Sn2Pb2S3Se (Pmmm)

Sn2Pb2S3Se was derived from Pb4S3Se (Pmmm; itself made from PbS by substitution) by replacing 50% of the Pb by Sn in an ordered pattern.

Method
The geometry is from r2SCAN (our DFT code, 500 eV cutoff) under symmetry constraints. Values from PBEsol (our DFT code) and r2SCAN+SOC (our DFT code) follow a separate relaxation.

Computing times, on virtual CPUs of a shared AMD EPYC server
Method | k-points | One run
r2SCAN (our DFT code) | 6×4×3 | 66 s on 1 CPU
r2SCAN (VASP) | 6×4×3 | not given
PBEsol (our DFT code) | 6×4×3 | 29 s on 1 CPU
MS-PBEl (VASP) | 6×4×3 | not given
r2SCAN+SOC (our DFT code) | 6×4×3 | 34 s on 2 CPUs
HSE06 (PySCF) | 4×3×2 | not given
HISS+SOC (our DFT code) | 4×3×2 | 2.8 min on 2 CPUs
One run is the wall time to compute the 8-atom cell from scratch, at fixed geometry with those k-points, plus any analysis of its bands, orbitals and charges, which differs between methods. Semilocal runs correct the energies, forces and stresses of HISS+SOC (our DFT code) for a coarse k-mesh, and a single run's time leaves them out.

A machine-learned potential finds that this structure, once disturbed, distorts and gains at least 13 meV per atom. The formation energy's elemental references include the S8 molecule.

Structure
data_Sn2Pb2S3Se
_symmetry_space_group_name_H-M 'Pmmm'
_symmetry_Int_Tables_number 47
_cell_length_a 4.204
_cell_length_b 5.958
_cell_length_c 8.41
_cell_angle_alpha 90
_cell_angle_beta 90
_cell_angle_gamma 90
loop_
_atom_site_label
_atom_site_fract_x
_atom_site_fract_y
_atom_site_fract_z
S1 0 0.5 0.5
S2 0.5 0 0.2509
Se1 0 0.5 0
Sn1 0 0 0
Sn2 0 0 0.5
Pb1 0.5 0.5 0.2577

Pb has 4 S at 2.93 to 2.98 and 2 Se at 3.02 Å.

Stability
The polar vibrations of monochalcogenides of Ge, Sn or Pb are sensitive to the pseudopotential, the basis and, with a narrow gap or none, the k-mesh. Under one functional, two programs can differ on them by tens of cm⁻¹, and even on whether the cell is stable, so a difference between methods needn't come from the functional. At 0 K, r2SCAN finds it unstable, with imaginary vibration at the zone centre (down to 127i cm⁻¹).

Properties
Formation energy (eV/atom): r2SCAN gives −0.531, PBEsol gives −0.494, r2SCAN+SOC gives −0.469
Volume per atom (Å³): r2SCAN gives 26.33, PBEsol gives 25.40, r2SCAN+SOC gives 26.22
Bulk modulus (GPa): PBEsol gives 59
Shear modulus (GPa): PBEsol gives 31
Debye temperature from elasticity (K): PBEsol gives 240

It has no band gap in r2SCAN. It has none in HISS+SOC either.